NaMgLaMoO6 (F-43m)

NaMgLaMoO6 was built from KMgLaWO6 (F-43m) by replacing W by Mo, then replacing K by Na.

Method
The geometry is from PBE (VASP, 520 eV cutoff) under symmetry constraints. Single-point runs followed with the hybrid HSE06@PBE (GPAW). Values from the machine-learned potential PET-OMat-S+D3(BJ) follow a separate relaxation.

Computing times, on virtual CPUs of a shared server
Method | k-points | One run
PBE (VASP) | 6×6×6 | not given
revTPSS (VASP) | 6×6×6 | not given
HSE06@PBE (GPAW) | 3×3×3 | 2.3 min on 2 CPUs
PET-OMat-S+D3(BJ) | n/a | under 1 s on 1 CPU
One run is the wall time to compute the 10-atom cell from scratch, at fixed geometry with those k-points, plus any analysis of its bands, orbitals and charges, which differs between methods.

A machine-learned potential finds that this structure, once disturbed, distorts and gains at least 51 meV per atom.

Properties
Property | Method and value
Band gap (eV) | PBE gives 1.92, HSE06@PBE gives 3.76
Formation energy (eV/atom) | PBE gives −2.512
Volume per atom (Å³) | PBE gives 12.20, PET-OMat-S+D3(BJ) gives 11.94
Bulk modulus (GPa) | PET-OMat-S+D3(BJ) gives 145
Harmonic-mean electron mass (m_e) | PBE gives 0.999

In PBE the gap is nearly direct; the valence edge is mainly O p; the conduction edge is mainly Mo d.

Stability
At 0 K, PET-OMat-S+D3(BJ) finds it unstable, with imaginary vibration at the zone centre (down to 195i cm⁻¹).

Structure
The crystal is cubic (F-43m). Its primitive cell in POSCAR format:
NaMgLaMoO6
1.0
0 3.936 3.936
3.936 0 3.936
3.936 3.936 0
O Mg Na La Mo
6 1 1 1 1
Direct
0.7431 0.2569 0.2569
0.2569 0.7431 0.7431
0.2569 0.7431 0.2569
0.7431 0.2569 0.7431
0.2569 0.2569 0.7431
0.7431 0.7431 0.2569
0 0 0
0.25 0.25 0.25
0.75 0.75 0.75
0.5 0.5 0.5

Mg has 6 O at 2.02 Å; Mo has 6 O at 1.91 Å.